Relaxed structures: SnSe

Films of SnSe were cut with (100) or (110) faces. Each has the bulk's composition, and bare surfaces. The in-plane lattice was held at the bulk's, and all atoms relaxed.

The (100) surface of SnSe (I4/m), 11.4 Å film, relaxed in HSE06:
16
Lattice="3.9265 0 0 0 11.8911 0 0 0 21.9694" pbc="T T F"
Sn 0 9.449 6.504
Se 0 4.075 6.665
Se 1.963 7.644 6.971
Sn 0 1.469 7.63
Sn 1.963 4.743 8.394
Se 0 10.287 9.126
Se 1.963 2.044 9.396
Sn 1.963 8.503 9.72
Sn 1.963 3.388 12.249
Se 1.963 9.847 12.573
Se 0 1.605 12.844
Sn 1.963 7.148 13.575
Sn 0 10.422 14.34
Se 1.963 4.247 14.999
Se 0 7.816 15.305
Sn 0 2.442 15.466

The (100) surface of SnSe (I4/m), 11.4 Å film, relaxed in PBEsol:
16
Lattice="3.903 0 0 0 11.398 0 0 0 21.9694" pbc="T T F"
Sn 0 9.149 6.644
Se 0 3.931 6.737
Se 1.951 7.307 7.04
Sn 0 1.322 7.703
Sn 1.951 4.595 8.48
Se 0 9.917 9.269
Se 1.951 1.876 9.485
Sn 1.951 8.092 9.814
Sn 1.951 3.306 12.155
Se 1.951 9.522 12.485
Se 0 1.481 12.7
Sn 1.951 6.803 13.489
Sn 0 10.076 14.267
Se 1.951 4.091 14.929
Se 0 7.467 15.233
Sn 0 2.249 15.326

The (100) surface of SnSe (I4/m), 11.4 Å film, relaxed in r2SCAN:
16
Lattice="3.9228 0 0 0 11.8156 0 0 0 21.9694" pbc="T T F"
Sn 0 9.386 6.528
Se 0 4.078 6.683
Se 1.961 7.579 7.002
Sn 0 1.452 7.614
Sn 1.961 4.729 8.425
Se 0 10.248 9.15
Se 1.961 1.992 9.398
Sn 1.961 8.464 9.764
Sn 1.961 3.352 12.205
Se 1.961 9.824 12.572
Se 0 1.567 12.819
Sn 1.961 7.087 13.544
Sn 0 10.363 14.355
Se 1.961 4.237 14.968
Se 0 7.738 15.287
Sn 0 2.429 15.441

The (110) surface of SnSe (I4/m), 12.1 Å film, relaxed in HSE06:
12
Lattice="3.9265 0 0 -1.9633 8.4083 0 0 0 24.4565" pbc="T T F"
Se 1.963 3.966 6.358
Sn 0 5.612 7.221
Sn 1.963 2.733 8.869
Se 0 4.407 9.73
Sn 0 7.521 10.788
Se 1.963 1.678 11.983
Se 1.963 6.731 12.473
Sn 0 0.887 13.668
Se 0 4.002 14.727
Sn 1.963 5.676 15.587
Sn 0 2.797 17.236
Se 1.963 4.442 18.098

The (110) surface of SnSe (I4/m), 12.1 Å film, relaxed in PBEsol:
12
Lattice="3.903 0 0 -1.9515 8.0596 0 0 0 24.4565" pbc="T T F"
Se 1.951 3.796 6.514
Sn 0 5.43 7.422
Sn 1.951 2.534 9.018
Se 0 4.204 9.924
Sn 0 7.205 10.765
Se 1.951 1.689 12.007
Se 1.951 6.371 12.449
Sn 0 0.855 13.691
Se 0 3.856 14.533
Sn 1.951 5.525 15.439
Sn 0 2.63 17.035
Se 1.951 4.264 17.942

The (110) surface of SnSe (I4/m), 12.1 Å film, relaxed in r2SCAN:
12
Lattice="3.9228 0 0 -1.9614 8.3549 0 0 0 24.4565" pbc="T T F"
Se 1.961 3.948 6.367
Sn 0 5.594 7.241
Sn 1.961 2.695 8.878
Se 0 4.371 9.753
Sn 0 7.465 10.786
Se 1.961 1.69 11.983
Se 1.961 6.665 12.473
Sn 0 0.89 13.671
Se 0 3.984 14.703
Sn 1.961 5.659 15.578
Sn 0 2.761 17.215
Se 1.961 4.406 18.09
